Relaxed structures: Ti6Ir7Al16

In Ti6Ir7Al16, one Ir atom in 7 (site 2 of 2) was replaced by Fe, Rh or In. All runs used one cell of 29 atoms, in which the atoms and the lattice relaxed.

Ti6Ir7Al16 (Fm-3m), relaxed in HISS:
{"group": "Fm-3m", "cell": {"a": 12.02}, "sites": [["Al", "32f", 0.1206, 0.1206, 0.1206], ["Al", "32f", 0.1579, 0.1579, 0.3421], ["Ir", "4a", 0, 0, 0], ["Ir", "24d", 0, 0.25, 0.25], ["Ti", "24e", 0, 0, 0.3264]]}

Fe substituting for Ir (site 2 of 2) in Ti6Ir7Al16 (Fm-3m), 1 in 7, spin-polarized, relaxed in r2SCAN:
{"group": "Immm", "cell": {"a": 8.494, "b": 8.557, "c": 12.025}, "sites": [["Al", "8l", 0, 0.2393, 0.1206], ["Al", "8l", 0, 0.3165, 0.3432], ["Al", "8m", 0.1768, 0.5, 0.156], ["Al", "8m", 0.2407, 0, 0.1214], ["Fe", "2d", 0, 0.5, 0], ["Ir", "2a", 0, 0, 0], ["Ir", "2b", 0, 0.5, 0.5], ["Ir", "8k", 0.25, 0.25, 0.25], ["Ti", "4i", 0, 0, 0.3347], ["Ti", "8n", 0.1922, 0.1893, 0.5]]}

Fe substituting for Ir (site 2 of 2) in Ti6Ir7Al16 (Fm-3m), 1 in 7, spin-polarized, relaxed in PBEsol:
{"group": "Immm", "cell": {"a": 8.499, "b": 8.527, "c": 11.934}, "sites": [["Al", "8l", 0, 0.2439, 0.1179], ["Al", "8l", 0, 0.3152, 0.3431], ["Al", "8m", 0.1778, 0.5, 0.1535], ["Al", "8m", 0.2404, 0, 0.1216], ["Fe", "2d", 0, 0.5, 0], ["Ir", "2a", 0, 0, 0], ["Ir", "2b", 0, 0.5, 0.5], ["Ir", "8k", 0.25, 0.25, 0.25], ["Ti", "4i", 0, 0, 0.335], ["Ti", "8n", 0.1897, 0.1878, 0.5]]}

Fe substituting for Ir (site 2 of 2) in Ti6Ir7Al16 (Fm-3m), 1 in 7, spin-polarized, relaxed in HISS (doubtful):
{"group": "Immm", "cell": {"a": 8.513, "b": 8.615, "c": 11.923}, "sites": [["Al", "8l", 0, 0.2346, 0.1245], ["Al", "8l", 0, 0.3142, 0.3461], ["Al", "8m", 0.1799, 0.5, 0.1552], ["Al", "8m", 0.2426, 0, 0.1219], ["Fe", "2d", 0, 0.5, 0], ["Ir", "2a", 0, 0, 0], ["Ir", "2b", 0, 0.5, 0.5], ["Ir", "8k", 0.25, 0.25, 0.25], ["Ti", "4i", 0, 0, 0.3295], ["Ti", "8n", 0.2069, 0.204, 0.5]]}

Rh substituting for Ir (site 2 of 2) in Ti6Ir7Al16 (Fm-3m), 1 in 7, relaxed in r2SCAN:
{"group": "Immm", "cell": {"a": 8.535, "b": 8.547, "c": 12.07}, "sites": [["Al", "8l", 0, 0.2407, 0.1204], ["Al", "8l", 0, 0.3168, 0.3425], ["Al", "8m", 0.1831, 0.5, 0.1592], ["Al", "8m", 0.2402, 0, 0.1203], ["Ir", "2a", 0, 0, 0], ["Ir", "2d", 0, 0.5, 0], ["Ir", "8k", 0.25, 0.25, 0.25], ["Rh", "2b", 0, 0.5, 0.5], ["Ti", "4i", 0, 0, 0.3125], ["Ti", "8n", 0.174, 0.1718, 0.5]]}

Rh substituting for Ir (site 2 of 2) in Ti6Ir7Al16 (Fm-3m), 1 in 7, relaxed in PBEsol:
{"group": "Immm", "cell": {"a": 8.511, "b": 8.526, "c": 12.047}, "sites": [["Al", "8l", 0, 0.2406, 0.1203], ["Al", "8l", 0, 0.3157, 0.3432], ["Al", "8m", 0.1841, 0.5, 0.1587], ["Al", "8m", 0.2403, 0, 0.1201], ["Ir", "2a", 0, 0, 0], ["Ir", "2d", 0, 0.5, 0], ["Ir", "8k", 0.25, 0.25, 0.25], ["Rh", "2b", 0, 0.5, 0.5], ["Ti", "4i", 0, 0, 0.3123], ["Ti", "8n", 0.1748, 0.1724, 0.5]]}

Rh substituting for Ir (site 2 of 2) in Ti6Ir7Al16 (Fm-3m), 1 in 7, relaxed in HSE06:
{"group": "Immm", "cell": {"a": 8.521, "b": 8.537, "c": 12.044}, "sites": [["Al", "8l", 0, 0.2411, 0.1206], ["Al", "8l", 0, 0.316, 0.3431], ["Al", "8m", 0.184, 0.5, 0.1585], ["Al", "8m", 0.24, 0, 0.1208], ["Ir", "2a", 0, 0, 0], ["Ir", "2d", 0, 0.5, 0], ["Ir", "8k", 0.25, 0.25, 0.25], ["Rh", "2b", 0, 0.5, 0.5], ["Ti", "4i", 0, 0, 0.3187], ["Ti", "8n", 0.1724, 0.1699, 0.5]]}

Rh substituting for Ir (site 2 of 2) in Ti6Ir7Al16 (Fm-3m), 1 in 7, relaxed in HISS:
{"group": "Immm", "cell": {"a": 8.494, "b": 8.514, "c": 11.997}, "sites": [["Al", "8l", 0, 0.2415, 0.1207], ["Al", "8l", 0, 0.3161, 0.343], ["Al", "8m", 0.1839, 0.5, 0.1585], ["Al", "8m", 0.2398, 0, 0.1213], ["Ir", "2a", 0, 0, 0], ["Ir", "2d", 0, 0.5, 0], ["Ir", "8k", 0.25, 0.25, 0.25], ["Rh", "2b", 0, 0.5, 0.5], ["Ti", "4i", 0, 0, 0.3203], ["Ti", "8n", 0.1726, 0.1697, 0.5]]}

In substituting for Ir (site 2 of 2) in Ti6Ir7Al16 (Fm-3m), 1 in 7, relaxed in r2SCAN:
{"group": "Immm", "cell": {"a": 8.563, "b": 8.591, "c": 12.297}, "sites": [["Al", "8l", 0, 0.2203, 0.1338], ["Al", "8l", 0, 0.3185, 0.3432], ["Al", "8m", 0.1883, 0.5, 0.1672], ["Al", "8m", 0.2434, 0, 0.1171], ["In", "2d", 0, 0.5, 0], ["Ir", "2a", 0, 0, 0], ["Ir", "2b", 0, 0.5, 0.5], ["Ir", "8k", 0.25, 0.25, 0.25], ["Ti", "4i", 0, 0, 0.3467], ["Ti", "8n", 0.1848, 0.1864, 0.5]]}

In substituting for Ir (site 2 of 2) in Ti6Ir7Al16 (Fm-3m), 1 in 7, relaxed in PBEsol:
{"group": "Immm", "cell": {"a": 8.545, "b": 8.576, "c": 12.259}, "sites": [["Al", "8l", 0, 0.2198, 0.1341], ["Al", "8l", 0, 0.317, 0.3442], ["Al", "8m", 0.1895, 0.5, 0.1661], ["Al", "8m", 0.2436, 0, 0.1173], ["In", "2d", 0, 0.5, 0], ["Ir", "2a", 0, 0, 0], ["Ir", "2b", 0, 0.5, 0.5], ["Ir", "8k", 0.25, 0.25, 0.25], ["Ti", "4i", 0, 0, 0.35], ["Ti", "8n", 0.1871, 0.1881, 0.5]]}

In substituting for Ir (site 2 of 2) in Ti6Ir7Al16 (Fm-3m), 1 in 7, relaxed in HSE06:
{"group": "Immm", "cell": {"a": 8.561, "b": 8.573, "c": 12.273}, "sites": [["Al", "8l", 0, 0.2206, 0.1335], ["Al", "8l", 0, 0.318, 0.3429], ["Al", "8m", 0.1902, 0.5, 0.1669], ["Al", "8m", 0.2435, 0, 0.117], ["In", "2d", 0, 0.5, 0], ["Ir", "2a", 0, 0, 0], ["Ir", "2b", 0, 0.5, 0.5], ["Ir", "8k", 0.25, 0.25, 0.25], ["Ti", "4i", 0, 0, 0.3349], ["Ti", "8n", 0.175, 0.178, 0.5]]}

In substituting for Ir (site 2 of 2) in Ti6Ir7Al16 (Fm-3m), 1 in 7, relaxed in HISS:
{"group": "Immm", "cell": {"a": 8.535, "b": 8.538, "c": 12.229}, "sites": [["Al", "8l", 0, 0.2205, 0.1334], ["Al", "8l", 0, 0.3183, 0.3427], ["Al", "8m", 0.191, 0.5, 0.1667], ["Al", "8m", 0.2434, 0, 0.1172], ["In", "2d", 0, 0.5, 0], ["Ir", "2a", 0, 0, 0], ["Ir", "2b", 0, 0.5, 0.5], ["Ir", "8k", 0.25, 0.25, 0.25], ["Ti", "4i", 0, 0, 0.3341], ["Ti", "8n", 0.1744, 0.178, 0.5]]}
